Relaxed structures: Ga3AlBAs5

In Ga3AlBAs5, every As atom was replaced by P or Sb. Each began in the structure of Ga3AlBAs5, and the atoms and the lattice relaxed within its symmetry.

Ga3AlBAs5 (Imm2), relaxed in LDA (Quantum ESPRESSO):
{"group": "Imm2", "cell": {"a": 3.823, "b": 3.833, "c": 27.632}, "sites": [["Al", "2a", 0, 0, 0.407], ["As", "2b", 0, 0.5, 0.1451], ["As", "2b", 0, 0.5, 0.3545], ["As", "2b", 0, 0.5, 0.5402], ["As", "2b", 0, 0.5, 0.7497], ["As", "2b", 0, 0.5, 0.9608], ["B", "2a", 0, 0, 0.0006], ["Ga", "2a", 0, 0, 0.1973], ["Ga", "2a", 0, 0, 0.5928], ["Ga", "2a", 0, 0, 0.8019]]}

Ga3AlBAs5 (Imm2), relaxed in vdW-DF-cx (SIESTA):
{"group": "Imm2", "cell": {"a": 3.903, "b": 3.914, "c": 28.205}, "sites": [["Al", "2a", 0, 0, 0.4071], ["As", "2b", 0, 0.5, 0.145], ["As", "2b", 0, 0.5, 0.3551], ["As", "2b", 0, 0.5, 0.54], ["As", "2b", 0, 0.5, 0.75], ["As", "2b", 0, 0.5, 0.9603], ["B", "2a", 0, 0, 0.0002], ["Ga", "2a", 0, 0, 0.1974], ["Ga", "2a", 0, 0, 0.5927], ["Ga", "2a", 0, 0, 0.8023]]}

Ga3AlBP5 (Imm2), relaxed in LDA (Quantum ESPRESSO):
{"group": "Imm2", "cell": {"a": 3.661, "b": 3.673, "c": 26.598}, "sites": [["Al", "2b", 0, 0.5, 0.4074], ["B", "2b", 0, 0.5, 0.0008], ["Ga", "2b", 0, 0.5, 0.1971], ["Ga", "2b", 0, 0.5, 0.5925], ["Ga", "2b", 0, 0.5, 0.8018], ["P", "2a", 0, 0, 0.1449], ["P", "2a", 0, 0, 0.3545], ["P", "2a", 0, 0, 0.5397], ["P", "2a", 0, 0, 0.7496], ["P", "2a", 0, 0, 0.9617]]}

Ga3AlBSb5 (Imm2), relaxed in LDA (Quantum ESPRESSO):
{"group": "Imm2", "cell": {"a": 4.141, "b": 4.151, "c": 29.774}, "sites": [["Al", "2b", 0, 0.5, 0.4068], ["B", "2b", 0, 0.5, 0.0009], ["Ga", "2b", 0, 0.5, 0.1973], ["Ga", "2b", 0, 0.5, 0.5932], ["Ga", "2b", 0, 0.5, 0.8015], ["Sb", "2a", 0, 0, 0.1452], ["Sb", "2a", 0, 0, 0.3539], ["Sb", "2a", 0, 0, 0.541], ["Sb", "2a", 0, 0, 0.7495], ["Sb", "2a", 0, 0, 0.9606]]}

Ga3AlBSb5 (Imm2), relaxed in vdW-DF-cx (SIESTA):
{"group": "Imm2", "cell": {"a": 4.228, "b": 4.237, "c": 30.396}, "sites": [["Al", "2a", 0, 0, 0.4068], ["B", "2a", 0, 0, 0.0006], ["Ga", "2a", 0, 0, 0.1974], ["Ga", "2a", 0, 0, 0.5931], ["Ga", "2a", 0, 0, 0.8019], ["Sb", "2b", 0, 0.5, 0.1452], ["Sb", "2b", 0, 0.5, 0.3543], ["Sb", "2b", 0, 0.5, 0.5408], ["Sb", "2b", 0, 0.5, 0.7497], ["Sb", "2b", 0, 0.5, 0.9602]]}

Ga3AlBP5 (Imm2), held on the lattice of Ga3AlBAs5, relaxed in LDA (Quantum ESPRESSO):
{"group": "Imm2", "cell": {"a": 3.823, "b": 3.834, "c": 27.632}, "sites": [["Al", "2b", 0, 0.5, 0.4071], ["B", "2b", 0, 0.5, 0.0006], ["Ga", "2b", 0, 0.5, 0.1973], ["Ga", "2b", 0, 0.5, 0.5928], ["Ga", "2b", 0, 0.5, 0.8019], ["P", "2a", 0, 0, 0.1451], ["P", "2a", 0, 0, 0.3545], ["P", "2a", 0, 0, 0.5402], ["P", "2a", 0, 0, 0.7497], ["P", "2a", 0, 0, 0.9608]]}
